Relaxed structures: CsLaS2

Shear strain was applied to CsLaS2 between [0001] and [1-100]. The strain is the decrease of the right angle between them, in hundredths of a radian. Indices refer to the conventional cell of the ordered crystal (R-3m). Only the atoms relaxed in the strained cells.

CsLaS2 (R-3m), relaxed in PBE+D3 (CP2K):
{"group": "R-3m", "cell": {"a": 4.329, "c": 24.188}, "sites": [["Cs", "3a", 0, 0, 0], ["La", "3b", 0, 0, 0.5], ["S", "6c", 0, 0, 0.2293]]}

CsLaS2 (R-3m), +1.5% shear strain between [0001] and [1-100], relaxed in PBE (GPAW):
{"group": "C2/m", "cell": {"a": 7.537, "b": 4.351, "c": 8.414, "beta": 106.51}, "sites": [["Cs", "2a", 0, 0, 0], ["La", "2d", 0, 0.5, 0.5], ["S", "4i", 0.2269, 0, 0.6868]]}

CsLaS2 (R-3m), +1.5% shear strain between [0001] and [1-100], relaxed in PBE+D3 (CP2K):
{"group": "C2/m", "cell": {"a": 7.496, "b": 4.328, "c": 8.411, "beta": 106.42}, "sites": [["Cs", "2a", 0, 0, 0], ["La", "2d", 0, 0.5, 0.5], ["S", "4i", 0.2271, 0, 0.6877]]}

CsLaS2 (R-3m), +3% shear strain between [0001] and [1-100], relaxed in PBE (GPAW):
{"group": "C2/m", "cell": {"a": 7.538, "b": 4.351, "c": 8.378, "beta": 105.72}, "sites": [["Cs", "2a", 0, 0, 0], ["La", "2d", 0, 0.5, 0.5], ["S", "4i", 0.2249, 0, 0.6867]]}

CsLaS2 (R-3m), +3% shear strain between [0001] and [1-100], relaxed in PBE+D3 (CP2K):
{"group": "C2/m", "cell": {"a": 7.496, "b": 4.328, "c": 8.376, "beta": 105.63}, "sites": [["Cs", "2a", 0, 0, 0], ["La", "2d", 0, 0.5, 0.5], ["S", "4i", 0.2251, 0, 0.6876]]}

CsLaS2 (R-3m), +4.5% shear strain between [0001] and [1-100], relaxed in PBE (GPAW):
{"group": "C2/m", "cell": {"a": 7.539, "b": 4.351, "c": 8.343, "beta": 104.93}, "sites": [["Cs", "2a", 0, 0, 0], ["La", "2d", 0, 0.5, 0.5], ["S", "4i", 0.223, 0, 0.6866]]}

CsLaS2 (R-3m), +4.5% shear strain between [0001] and [1-100], relaxed in PBE+D3 (CP2K):
{"group": "C2/m", "cell": {"a": 7.497, "b": 4.328, "c": 8.341, "beta": 104.84}, "sites": [["Cs", "2a", 0, 0, 0], ["La", "2d", 0, 0.5, 0.5], ["S", "4i", 0.223, 0, 0.6875]]}
